Computed properties of SnCu2Sb (P-6m2)

SnCu2Sb was modelled from InCu2Sb (P-6m2; itself made from SnCu by substitution) by replacing In by Sn.

The DFT code relaxed the cell in PBEsol, with the DFT code's soft PAW datasets, plane waves to 420 eV, Gaussian smearing of 0.1 eV. A copy was also relaxed with the machine-learned potential PET-OMat-S.

Computing times, on virtual CPUs of a shared Intel Xeon (Granite Rapids) server
Method | k-points | One run
PBEsol | 11×11×8 | 57 s on 1 CPU
r2SCAN | 11×11×8 | 75 s on 1 CPU
PET-OMat-S | n/a | under 1 s on 1 CPU
One run is the wall time to compute the 4-atom cell from scratch, at fixed geometry with those k-points, plus any analysis of its bands, orbitals and charges, which differs between methods.

PBEsol: This metal's shear constants change too much with the k-mesh or smearing to give. The plasma energy is the unscreened one, from the bands' slopes on the Fermi surface, which was sampled on a fine grid of its own, and not on the k-mesh. It is not the plasmon's energy, which is shifted by transitions between bands. Among metals that have been measured, Drude fits to optical data mostly come within 10% of such values for simple and noble metals. They are up to about 40% lower for transition metals and their compounds, and lower still for strongly correlated ones. The mean over directions is a root mean square. The resistivity is only the part that phonons cause in a perfect, ordered crystal, by the Boltzmann equation with harmonic phonons and no thermal expansion. In tests, half of 39 compounds measured 1.2 to 2 times PBEsol's, in part from their defects. A third measured more, carbides often several times as much, and a few somewhat less. The mean over directions is the inverse of the mean conductivity, and is near a polycrystal's value.

data_SnCu2Sb
_symmetry_space_group_name_H-M 'P-6m2'
_symmetry_Int_Tables_number 187
_cell_length_a 4.145
_cell_length_b 4.145
_cell_length_c 5.004
_cell_angle_alpha 90
_cell_angle_beta 90
_cell_angle_gamma 120
loop_
_atom_site_label
_atom_site_fract_x
_atom_site_fract_y
_atom_site_fract_z
Cu1 0.6667 0.3333 0.2492
Sn1 0.3333 0.6667 0.5
Sb1 0 0 0

At 0 K, PBEsol finds no imaginary vibration in a supercell of 72 atoms.

Formation energy (eV/atom): PBEsol gives −0.043, PET-OMat-S gives −0.003
Volume per atom (Å³): PBEsol gives 18.61, PET-OMat-S gives 19.48
Resistivity from phonons at 300 K (mean over directions), in μΩ cm: PBEsol gives 8.87
Drude plasma energy (mean over directions), in eV: PBEsol gives 7.23

It has no band gap in PBEsol.